Crystal record: FeO2I (C2/m)

The starting structure is a calculated one from the Alexandria database (agm002777542).

Method
The geometry is from r2SCAN (VASP, 520 eV cutoff) under symmetry constraints. Single-point runs followed with the hybrid HSE06 (VASP) and optPBE-vdW (VASP). Values from PBEsol (VASP) follow a separate relaxation.

Computing times, on virtual CPUs of a shared AMD EPYC server
Method | k-points | One run
r2SCAN (VASP) | 11×6×11 | not given
r2SCAN (GPAW) | 11×6×11 | 51 min on 8 CPUs
PBEsol (VASP) | 11×6×11 | not given
optPBE-vdW (VASP) | 11×6×11 | not given
HSE06 (VASP) | 6×3×6 | not given
PBEsol+DMFT (w2dynamics) | 12×12×12 | not given
One run is the wall time to compute the 8-atom cell from scratch, at fixed geometry with those k-points, plus any analysis of its bands, orbitals and charges, which differs between methods. DMFT's k-points and times are for primitive cells, which can have fewer atoms, and one run covers its bands and all the iterations of its loop.

The formation energy's elemental references include the I2 molecule. optPBE-vdW is a nonlocal van der Waals functional whose exchange was fitted to molecular dimers. The density of states is a broadened average over interpolated bands, and can be 20% or more from the value at the Fermi level itself. Bulk FeO2I was computed with one antiparallel order, which can lower its symmetry. At its relaxed geometry under PBEsol, the parallel order ends about 65 meV per magnetic atom higher, and no other order was tried.

Structure
The crystal is monoclinic (C2/m). Its 8-atom cell in fractional coordinates:
a, b, c = 3.191, 5.962, 6.244 Å; α, β, γ = 89.52°, 104.81°, 90°
O 0.5782 0.1516 0.1563
O 0.9219 0.3484 0.8437
O 0.0781 0.6516 0.1563
O 0.4218 0.8484 0.8437
Fe 0 0 0
Fe 0.5 0.5 0
I 0.75 0.25 0.5
I 0.25 0.75 0.5

Properties
Property | Method and value
Formation energy (eV/atom) | r2SCAN gives −0.801, PBEsol gives −0.684
Spin moment per atom (μB) | r2SCAN gives 0.00, HSE06 gives 0.08, PBEsol gives 0.00, optPBE-vdW gives 0.00
Volume per atom (Å³) | r2SCAN gives 14.36, PBEsol gives 13.88
Density of states within 0.4 eV of E_F (states/eV per atom) | r2SCAN gives 0.42, PBEsol gives 0.79, optPBE-vdW gives 0.68

It has no band gap in r2SCAN, and the states at the Fermi level are mainly Fe d. The machine-learned potential MACE-MPA-0 has no result, as it relaxes the parent to another structure. Dynamical mean-field theory (PBEsol+DMFT in w2dynamics; U = 7.2 eV and J = 0.82 eV on Fe d; a static U of 3 eV on I p and 8 eV on O p) describes the paramagnet at 600 K. Such results depend on U and J, and a gap is typically 0.6 eV off. The paramagnet is an insulator, whose states are 0% Fe d just below the gap and 1% just above. It has a gap of about 0.7 eV and unscreened d moments of up to 4.8 μB.